Ti3Se (R-3c)

This crystal was derived from Zr3O (R-3c) by replacing Zr by Ti, then replacing O by Se.

Structure relaxed by r2SCAN in our DFT code. Relaxed separately: the hybrid HSE06 (our DFT code), PBEsol (our DFT code) and the machine-learned potential MACE-MPA-0.

Computing times, on virtual CPUs of a shared AMD EPYC server
Method | k-points | One run
r2SCAN (our DFT code) | 7×7×7 | 43 s on 1 CPU
r2SCAN (VASP) | 7×7×7 | not given
PBEsol (our DFT code) | 7×7×7 | 51 s on 1 CPU
r2SCAN (our DFT code, second run) | 7×7×7 | 37 s on 1 CPU
HSE06 (our DFT code) | 6×6×6 | 58 s on 4 CPUs
MACE-MPA-0 | n/a | under 1 s on 1 CPU
One run is the wall time to compute the 8-atom cell from scratch, at fixed geometry with those k-points, plus any analysis of its bands, orbitals and charges, which differs between methods.

A machine-learned potential finds that this structure, once disturbed, distorts and gains at least 185 meV per atom. HSE06 tends to make a metal's bands too wide and its moments too large, so a GGA is often nearer to measurement. The density of states is a broadened average over interpolated bands, and can be 20% or more from the value at the Fermi level itself.

Trigonal, R-3c (No. 167, hexagonal axes), with a = 5.701 Å, c = 15.924 Å
Se 6b (0, 0, 0)
Ti 18e (0, 0.2880, 1/4)

Formation energy (eV/atom): r2SCAN gives −0.281, HSE06 gives −0.252, PBEsol gives −0.266, MACE-MPA-0 gives −0.252
Volume per atom (Å³): r2SCAN gives 18.68, HSE06 gives 18.35, PBEsol gives 18.14, MACE-MPA-0 gives 18.78
Density of states at E_F (states/eV per atom): r2SCAN gives 1.22, HSE06 gives 0.68, PBEsol gives 1.30
Highest phonon at Γ (cm⁻¹): r2SCAN gives 356, HSE06 gives 361, PBEsol gives 367, MACE-MPA-0 gives 329

It has no band gap in r2SCAN, and the states at the Fermi level are mainly Ti d. It has none in HSE06 either. VdW-DF2 in the program VASP disagrees on the formation energy, giving −0.110 eV/atom. The tight-binding model GFN1-xTB has no result, as it relaxes the crystal to another structure.

At 0 K, r2SCAN finds it unstable, with imaginary vibration at the zone centre (down to 71i cm⁻¹).